Relaxed structures: Ba2CuO3

The amount of N in Ba2CuO3 was varied, by putting it in place of one O atom (next to 1 Cu) in cells of 30 and 12 atoms. In each cell the atoms and the lattice relaxed.

N substituting for O (next to 1 Cu) in Ba2CuO3 (Immm), 6.67% N, relaxed in r2SCAN:
30
Lattice="7.6541 -4.1338 0 5.7408 2.0672 6.4955 -5.7408 -2.0672 6.4955" pbc="T T T"
Cu 0 0 0.042
Ba 1.908 -2.075 1.895
Ba 5.746 -2.059 1.895
N 0 0 1.93
Ba 3.81 -4.151 4.599
O -1.928 -2.093 4.603
O 1.928 -2.061 4.621
O 5.727 -2.073 4.621
O 9.582 -2.04 4.603
Ba 0 0 4.567
Ba 3.845 0.017 4.599
O 1.913 -4.305 6.509
O 5.723 -4.258 6.481
Cu -1.92 -2.084 6.497
Cu 5.737 -2.128 6.497
Cu 9.574 -2.05 6.497
Cu 1.917 -2.006 6.497
O 1.931 0.124 6.481
O 5.741 0.171 6.509
Ba 3.812 -4.124 8.389
O -1.91 -2.067 8.392
O 5.762 -2.089 8.382
O 9.564 -2.067 8.392
O 1.892 -2.045 8.382
Ba 0 0 8.37
Ba 3.842 -0.01 8.389
O 0 0 11.025
Ba 1.893 -2.057 11.105
Ba 5.761 -2.077 11.105
O 3.827 -2.067 12.988

N substituting for O (next to 1 Cu) in Ba2CuO3 (Immm), 6.67% N, relaxed in PBEsol:
30
Lattice="7.5882 -4.0823 0 5.6913 2.0414 6.4341 -5.6913 -2.0414 6.4341" pbc="T T T"
O 3.794 -2.041 -0.001
Cu 0 0 0.028
Ba 1.898 -2.051 1.883
Ba 5.69 -2.032 1.883
N 0 0 1.891
O -1.907 -2.059 4.545
O 9.495 -2.023 4.545
Ba 0 0 4.532
Ba 3.785 -4.098 4.555
O 1.908 -2.05 4.558
O 5.68 -2.033 4.558
Ba 3.804 0.016 4.555
O 5.678 -4.153 6.421
Cu 5.69 -2.062 6.435
Cu -1.903 -2.049 6.437
Cu 1.898 -2.02 6.435
Cu 9.491 -2.033 6.437
O 1.91 0.07 6.421
O 1.897 -4.191 6.452
O 5.691 0.108 6.452
Ba 3.789 -4.07 8.314
O -1.894 -2.035 8.33
O 1.877 -2.033 8.321
O 5.711 -2.05 8.321
O 9.483 -2.047 8.33
Ba 0 0 8.293
Ba 3.799 -0.012 8.314
O 0 0 10.917
Ba 5.705 -2.052 10.997
Ba 1.883 -2.03 10.997

N substituting for O (next to 1 Cu) in Ba2CuO3 (Immm), 16.7% N, relaxed in r2SCAN:
12
Lattice="-3.8382 -4.1069 0 -3.8374 4.1061 0 1.9187 -2.0531 -6.5372" pbc="T T T"
O -1.908 -4.189 -6.532
Cu -1.919 -2.053 -6.528
O -1.931 0.082 -6.532
Cu -1.919 2.053 -6.535
N -1.919 2.053 -4.682
O -1.919 -2.053 -4.63
Ba -3.838 0 -4.621
Ba 0 0 -4.623
Ba -1.919 -2.053 -1.909
O -3.838 0 -1.881
O 0 0 -1.942
Ba -1.919 2.053 -1.883

N substituting for O (next to 1 Cu) in Ba2CuO3 (Immm), 16.7% N, relaxed in PBEsol:
12
Lattice="-3.7934 -4.0678 0 -3.7934 4.0678 0 1.8967 -2.0339 -6.4758" pbc="T T T"
O -1.886 -4.112 -6.471
Cu -1.897 -2.034 -6.467
O -1.908 0.044 -6.471
O -1.897 -2.034 -4.57
Ba -3.793 0 -4.574
Ba 0 0 -4.577
N -1.897 2.034 -4.632
Ba -1.897 -2.034 -1.892
O -3.793 0 -1.881
O 0 0 -1.93
Ba -1.897 2.034 -1.866
Cu 0 0 -0.001
